Relaxed structures: MoAl5

In MoAl5, a fraction x of the Al atoms was replaced by Cu. Every composition used one cell of 6 atoms with 5 of these sites, and the atoms and the lattice relaxed.

MoAl5 (R32), relaxed in PBEsol:
{"group": "R32", "cell": {"a": 4.908, "c": 13.086}, "sites": [["Al", "6c", 0, 0, 0.3381], ["Al", "9e", 0, 0.6551, 0.5], ["Mo", "3a", 0, 0, 0]]}

MoAl5 (R32), relaxed in HISS:
{"group": "R32", "cell": {"a": 4.89, "c": 13.042}, "sites": [["Al", "6c", 0, 0, 0.3387], ["Al", "9e", 0, 0.6541, 0.5], ["Mo", "3a", 0, 0, 0]]}

MoAl2Cu3 (C2), unstable to distortion according to a learned potential, relaxed in HSE06:
{"group": "C2", "cell": {"a": 7.965, "b": 4.654, "c": 5.245, "beta": 122.81}, "sites": [["Al", "4c", 0.1726, 0.3211, 0.5068], ["Cu", "2b", 0, 0.8336, 0.5], ["Cu", "4c", 0.1575, 0.5072, 0.9745], ["Mo", "2a", 0, 0.01, 0]]}

MoAl2Cu3 (C2), unstable to distortion according to a learned potential, relaxed in HISS:
{"group": "C2", "cell": {"a": 7.963, "b": 4.637, "c": 5.222, "beta": 122.83}, "sites": [["Al", "4c", 0.1725, 0.3219, 0.5066], ["Cu", "2b", 0, 0.8342, 0.5], ["Cu", "4c", 0.1577, 0.5063, 0.9754], ["Mo", "2a", 0, 0.0093, 0]]}

MoAlCu4 (C2), spin-polarized, relaxed in HSE06 (doubtful):
{"group": "C2", "cell": {"a": 7.907, "b": 4.467, "c": 5.13, "beta": 119.34}, "sites": [["Al", "2b", 0, 0.8491, 0.5], ["Cu", "4c", 0.1627, 0.489, 0.9881], ["Cu", "4c", 0.1671, 0.3449, 0.4934], ["Mo", "2a", 0, 0.9831, 0]]}

MoCu5 (R32), spin-polarized, relaxed in HSE06 (doubtful):
{"group": "R32", "cell": {"a": 4.541, "c": 13.041}, "sites": [["Cu", "6c", 0, 0, 0.3291], ["Cu", "9e", 0, 0.6777, 0.5], ["Mo", "3a", 0, 0, 0]]}

MoCu5 (R32), spin-polarized, relaxed in HISS (doubtful):
{"group": "R32", "cell": {"a": 4.579, "c": 12.998}, "sites": [["Cu", "6c", 0, 0, 0.328], ["Cu", "9e", 0, 0.6805, 0.5], ["Mo", "3a", 0, 0, 0]]}
